Cs2Ti2TeSe3 (P1)

Cs2Ti2TeSe3 was modelled from CsTiTe2 (C2/c) by replacing 75% of the Te by Se in an ordered pattern.

HSE06: hybrid DFT, gave the structure
r2SCAN: meta-GGA DFT, relaxed for itself
SevenNet-0: machine-learned potential, relaxed for itself
PBEsol: plane-wave DFT, relaxed for itself

Computing times, on virtual CPUs of a shared AMD EPYC server
Method | k-points | One run
HSE06 | 2×2×3 | 1.7 min on 2 CPUs
PBEsol | 4×4×5 | 2.9 min on 1 CPU
r2SCAN | 4×4×5 | 3 min on 2 CPUs
SevenNet-0 | n/a | under 1 s on 1 CPU
PBEsol+DMFT (w2dynamics) | 6×6×6 | not given
One run is the wall time to compute the 8-atom cell from scratch, at fixed geometry with those k-points, plus any analysis of its bands, orbitals and charges, which differs between methods. Semilocal runs correct the energies, forces and stresses of HSE06 for a coarse k-mesh, and a single run's time leaves them out. DMFT's k-points and times are for primitive cells, which can have fewer atoms, and one run covers its bands and all the iterations of its loop.

Spin-orbit coupling is left out of the properties listed below, though the crystal holds Te. The HSE06 k-mesh is coarse, which can put its gap about 0.05 eV off. Bulk Cs2Ti2TeSe3 was computed with parallel spins. At its relaxed geometry under PBEsol, one antiparallel start ends within 15 meV per magnetic atom, so the true order is left open.

data_Cs2Ti2TeSe3
_symmetry_space_group_name_H-M 'P1'
_symmetry_Int_Tables_number 1
_cell_length_a 6.17
_cell_length_b 7.795
_cell_length_c 7.804
_cell_angle_alpha 117.39
_cell_angle_beta 103.41
_cell_angle_gamma 99.38
loop_
_atom_site_label
_atom_site_fract_x
_atom_site_fract_y
_atom_site_fract_z
Ti1 0.2483 0.4894 0.5006
Ti2 0.742 0.4954 0.4962
Se1 0.3863 0.3961 0.2088
Se2 0.6047 0.5847 0.7875
Te1 0.0883 0.806 0.5762
Se3 0.9091 0.2161 0.4219
Cs1 0.2747 0.8473 0.1398
Cs2 0.7466 0.1651 0.869

At 0 K, PBEsol finds no imaginary vibration at the zone centre.

Property | HSE06 | r2SCAN | SevenNet-0 | PBEsol
Band gap (eV) | 1.87 | 0.87 | n/a | 0.24
Formation energy (eV/atom) | −1.361 | −1.394 | −1.240 | −1.118
Spin moment per atom (μB) | 0.25 | 0.25 | n/a | 0.25
Volume per atom (Å³) | 38.50 | 37.88 | 38.98 | 35.60
Bulk modulus (GPa) | 12 | 14 | 12 | 14
Shear modulus (GPa) | 6 | 6 | 5 | 6

Dynamical mean-field theory (PBEsol+DMFT in w2dynamics; U = 3.7 eV and J = 0.57 eV on Ti d; a static U of 3 eV on Se p and 2 eV on Te p) describes the paramagnet at 600 K. Such results depend on U and J, and some true Mott insulators stay metals. The paramagnet is a bad metal, in which d electrons of Ti scatter too strongly to form quasiparticles, so it has no mass enhancement. It has unscreened d moments of up to 1.0 μB.